Relaxed structures: ScPtAl

One point defect at a time was put into ScPtAl: Sc-on-Pt antisite; Al interstitial. The perfect cell has 24 atoms. Its lattice was held, and the atoms relaxed.

ScPtAl (Pnma), relaxed in PBEsol:
{"group": "Pnma", "cell": {"a": 6.381, "b": 4.295, "c": 7.516}, "sites": [["Al", "4c", 0.1535, 0.25, 0.5633], ["Pt", "4c", 0.2394, 0.75, 0.3872], ["Sc", "4c", 0.0249, 0.25, 0.1852]]}

A neutral Sc-on-Pt antisite in ScPtAl (Pnma), 24-atom cell, relaxed in r2SCAN:
24
Lattice="-6.4525 4.309 0 6.4525 4.309 0 0 -4.309 -7.5355" pbc="T T T"
Al -2.353 1.077 -7.154
Al 4.448 1.077 -7
Pt 1.654 1.077 -6.779
Pt -4.809 1.077 -6.651
Sc -0.192 -0.996 -6.159
Sc -0.192 3.151 -6.159
Sc 3.073 -0.794 -5.324
Sc 3.073 2.948 -5.324
Pt 5.206 1.077 -4.631
Sc -2.124 1.077 -4.356
Al -5.187 1.077 -4.209
Al 0.907 1.077 -4.243
Al -0.797 -1.13 -3.251
Al -0.797 3.284 -3.251
Pt -4.717 3.235 -2.972
Pt 1.735 3.229 -2.972
Sc 3.473 1.077 -2.515
Sc 3.114 5.386 -1.843
Sc 0.132 1.077 -1.454
Sc 0.068 5.386 -1.415
Pt -1.758 3.223 -0.88
Pt 4.695 3.24 -0.88
Al 2.127 3.097 -0.501
Al -4.325 3.366 -0.501

A neutral Sc-on-Pt antisite in ScPtAl (Pnma), 24-atom cell, relaxed in PBEsol:
24
Lattice="-6.3812 4.2955 0 6.3812 4.2955 0 0 -4.2955 -7.5164" pbc="T T T"
Al -2.317 1.074 -7.132
Al 4.419 1.074 -6.981
Pt 1.634 1.074 -6.763
Pt -4.777 1.074 -6.64
Sc -0.184 -0.995 -6.128
Sc -0.184 3.143 -6.128
Sc 3.041 -0.792 -5.313
Sc 3.041 2.94 -5.313
Pt 5.14 1.074 -4.605
Sc -2.1 1.074 -4.375
Al -5.121 1.074 -4.201
Al 0.902 1.074 -4.234
Al -0.818 -1.115 -3.238
Al -0.818 3.262 -3.238
Pt -4.657 3.224 -2.975
Pt 1.724 3.219 -2.975
Sc 3.426 1.074 -2.497
Sc 3.109 5.369 -1.86
Sc 0.134 1.074 -1.457
Sc 0.072 5.369 -1.414
Pt -1.728 3.216 -0.861
Pt 4.653 3.227 -0.861
Al 2.087 3.099 -0.505
Al -4.295 3.344 -0.505

A neutral Al interstitial in ScPtAl (Pnma), 24-atom cell, relaxed in r2SCAN:
25
Lattice="-6.4525 4.309 0 6.4525 4.309 0 0 -4.309 -7.5355" pbc="T T T"
Pt -4.736 1.099 -6.859
Pt 1.717 1.056 -6.859
Al 4.461 0.974 -6.85
Al -1.991 1.18 -6.85
Sc -0.042 -1.077 -6.038
Sc -0.129 3.232 -5.79
Sc 3.02 3.232 -5.785
Sc -3.309 3.232 -5.383
Pt -1.53 0.94 -4.349
Al -5.265 1.099 -4.343
Al 1.188 1.056 -4.343
Pt 4.922 1.214 -4.349
Al -1.357 3.232 -3.206
Al -0.456 -1.077 -3.1
Pt -4.605 3.232 -3.116
Pt 1.309 3.232 -3.107
Al 3.663 3.232 -3.123
Sc -3.218 1.357 -1.91
Sc -3.218 5.106 -1.91
Sc 0.008 1.349 -1.524
Sc 0.008 5.114 -1.524
Pt 4.894 3.232 -0.754
Al -5.208 3.232 -0.657
Pt -1.756 3.232 -0.552
Al 2.285 3.232 -0.637

A neutral Al interstitial in ScPtAl (Pnma), 24-atom cell, relaxed in PBEsol:
25
Lattice="-6.3812 4.2955 0 6.3812 4.2955 0 0 -4.2955 -7.5164" pbc="T T T"
Pt -4.71 1.094 -6.851
Pt 1.671 1.054 -6.851
Al 4.467 0.977 -6.813
Al -1.914 1.171 -6.813
Sc -0.037 -1.074 -6.021
Sc 2.99 3.222 -5.799
Sc -0.115 3.222 -5.745
Sc -3.279 3.222 -5.44
Pt -1.514 0.925 -4.318
Al 1.233 1.047 -4.335
Al -5.148 1.101 -4.335
Pt 4.867 1.223 -4.318
Al -1.452 3.222 -3.198
Al -0.409 -1.074 -3.089
Pt -4.466 3.222 -3.112
Pt 1.256 3.222 -3.108
Al 3.62 3.222 -3.137
Sc -3.192 1.319 -1.847
Sc -3.192 5.124 -1.847
Sc -0.013 1.349 -1.542
Sc -0.013 5.095 -1.542
Pt 4.826 3.222 -0.755
Al -5.176 3.222 -0.662
Al 2.202 3.222 -0.652
Pt -1.745 3.222 -0.55
